Relaxed structures: Sb2RuFeO6

A uniaxial stress strained Sb2RuFeO6 along [100]. Positive strain is tensile. Indices refer to the conventional cell of the ordered crystal (Cm). The atoms and the rest of the lattice relaxed, so that the only stress is the imposed one.

Sb2RuFeO6 (Cm), spin-polarized, unstable to distortion according to a learned potential, relaxed in r2SCAN (VASP):
{"group": "Cm", "cell": {"a": 5.805, "b": 5.684, "c": 8.105, "beta": 91.78}, "sites": [["Fe", "2a", 0.0304, 0, 0.9782], ["O", "2a", 0.1017, 0, 0.2152], ["O", "2a", 0.1036, 0, 0.7202], ["O", "4b", 0.3357, 0.2288, 0.9535], ["O", "4b", 0.3403, 0.2298, 0.4435], ["Ru", "2a", 0.0648, 0, 0.4714], ["Sb", "2a", 0.4444, 0, 0.7824], ["Sb", "2a", 0.4487, 0, 0.2659]]}

Sb2RuFeO6 (Cm), spin-polarized, unstable to distortion according to a learned potential, relaxed in PBEsol (VASP):
{"group": "Cm", "cell": {"a": 5.671, "b": 5.565, "c": 8.185, "beta": 91.56}, "sites": [["Fe", "2a", 0.0357, 0, 0.981], ["O", "2a", 0.098, 0, 0.2194], ["O", "2a", 0.102, 0, 0.7149], ["O", "4b", 0.3273, 0.2307, 0.9563], ["O", "4b", 0.34, 0.2325, 0.4425], ["Ru", "2a", 0.0674, 0, 0.4709], ["Sb", "2a", 0.4513, 0, 0.7834], ["Sb", "2a", 0.4566, 0, 0.2599]]}

Sb2RuFeO6 (Cm), -1.5% uniaxial strain along [100], spin-polarized, relaxed in r2SCAN (VASP):
{"group": "Cm", "cell": {"a": 5.718, "b": 5.709, "c": 8.14, "beta": 91.84}, "sites": [["Fe", "2a", 0.0303, 0, 0.979], ["O", "2a", 0.0997, 0, 0.2156], ["O", "2a", 0.102, 0, 0.7188], ["O", "4b", 0.3352, 0.2276, 0.9529], ["O", "4b", 0.3402, 0.2286, 0.4434], ["Ru", "2a", 0.0636, 0, 0.4714], ["Sb", "2a", 0.4474, 0, 0.7827], ["Sb", "2a", 0.4518, 0, 0.267]]}

Sb2RuFeO6 (Cm), -1.5% uniaxial strain along [100], spin-polarized, relaxed in PBEsol (VASP):
{"group": "Cm", "cell": {"a": 5.586, "b": 5.593, "c": 8.231, "beta": 91.64}, "sites": [["Fe", "2a", 0.0341, 0, 0.9824], ["O", "2a", 0.0966, 0, 0.2199], ["O", "2a", 0.1004, 0, 0.7134], ["O", "4b", 0.3263, 0.2295, 0.9557], ["O", "4b", 0.3405, 0.2315, 0.4422], ["Ru", "2a", 0.0668, 0, 0.4708], ["Sb", "2a", 0.4539, 0, 0.784], ["Sb", "2a", 0.4604, 0, 0.2609]]}

Sb2RuFeO6 (Cm), -3% uniaxial strain along [100], spin-polarized, relaxed in r2SCAN (VASP):
{"group": "Cm", "cell": {"a": 5.63, "b": 5.738, "c": 8.173, "beta": 91.93}, "sites": [["Fe", "2a", 0.0299, 0, 0.98], ["O", "2a", 0.0976, 0, 0.2161], ["O", "2a", 0.1003, 0, 0.7173], ["O", "4b", 0.3348, 0.2264, 0.9521], ["O", "4b", 0.3401, 0.2272, 0.4434], ["Ru", "2a", 0.0621, 0, 0.4714], ["Sb", "2a", 0.4505, 0, 0.7831], ["Sb", "2a", 0.4553, 0, 0.2682]]}

Sb2RuFeO6 (Cm), -3% uniaxial strain along [100], spin-polarized, relaxed in PBEsol (VASP):
{"group": "Cm", "cell": {"a": 5.5, "b": 5.622, "c": 8.275, "beta": 91.76}, "sites": [["Fe", "2a", 0.0324, 0, 0.984], ["O", "2a", 0.0952, 0, 0.2203], ["O", "2a", 0.0985, 0, 0.7116], ["O", "4b", 0.3252, 0.2284, 0.9549], ["O", "4b", 0.3411, 0.2302, 0.442], ["Ru", "2a", 0.0661, 0, 0.4706], ["Sb", "2a", 0.4564, 0, 0.7847], ["Sb", "2a", 0.4645, 0, 0.2621]]}

Sb2RuFeO6 (Cm), -4.5% uniaxial strain along [100], spin-polarized, relaxed in r2SCAN (VASP):
{"group": "Cm", "cell": {"a": 5.543, "b": 5.768, "c": 8.209, "beta": 92.04}, "sites": [["Fe", "2a", 0.0294, 0, 0.9813], ["O", "2a", 0.0957, 0, 0.2164], ["O", "2a", 0.0984, 0, 0.7155], ["O", "4b", 0.3341, 0.2252, 0.9515], ["O", "4b", 0.3405, 0.2257, 0.4433], ["Ru", "2a", 0.0608, 0, 0.4713], ["Sb", "2a", 0.4531, 0, 0.7835], ["Sb", "2a", 0.4592, 0, 0.2696]]}

Sb2RuFeO6 (Cm), -4.5% uniaxial strain along [100], spin-polarized, relaxed in PBEsol (VASP):
{"group": "Cm", "cell": {"a": 5.415, "b": 5.654, "c": 8.321, "beta": 91.9}, "sites": [["Fe", "2a", 0.0302, 0, 0.9858], ["O", "2a", 0.094, 0, 0.2206], ["O", "2a", 0.0966, 0, 0.7097], ["O", "4b", 0.3241, 0.2272, 0.9541], ["O", "4b", 0.3417, 0.2289, 0.4418], ["Ru", "2a", 0.0653, 0, 0.4704], ["Sb", "2a", 0.4589, 0, 0.7853], ["Sb", "2a", 0.4691, 0, 0.2634]]}

Sb2RuFeO6 (Cm), -4.5% uniaxial strain along [100], other dimensions held, spin-polarized, relaxed in r2SCAN (VASP):
{"group": "Cm", "cell": {"a": 5.544, "b": 5.684, "c": 8.105, "beta": 91.71}, "sites": [["Fe", "2a", 0.0305, 0, 0.9801], ["O", "2a", 0.0957, 0, 0.2167], ["O", "2a", 0.0984, 0, 0.7187], ["O", "4b", 0.334, 0.2255, 0.9529], ["O", "4b", 0.3387, 0.2268, 0.4435], ["Ru", "2a", 0.0605, 0, 0.4719], ["Sb", "2a", 0.4552, 0, 0.7811], ["Sb", "2a", 0.46, 0, 0.2656]]}

Sb2RuFeO6 (Cm), -4.5% uniaxial strain along [100], other dimensions held, spin-polarized, relaxed in PBEsol (VASP) (doubtful):
{"group": "Cm", "cell": {"a": 5.416, "b": 5.565, "c": 8.185, "beta": 91.48}, "sites": [["Fe", "2a", 0.0394, 0, 0.9792], ["O", "2a", 0.0934, 0, 0.22], ["O", "2a", 0.0974, 0, 0.7151], ["O", "4b", 0.3209, 0.232, 0.9561], ["O", "4b", 0.3387, 0.2292, 0.443], ["Ru", "2a", 0.0629, 0, 0.4718], ["Sb", "2a", 0.4646, 0, 0.784], ["Sb", "2a", 0.4688, 0, 0.2587]]}
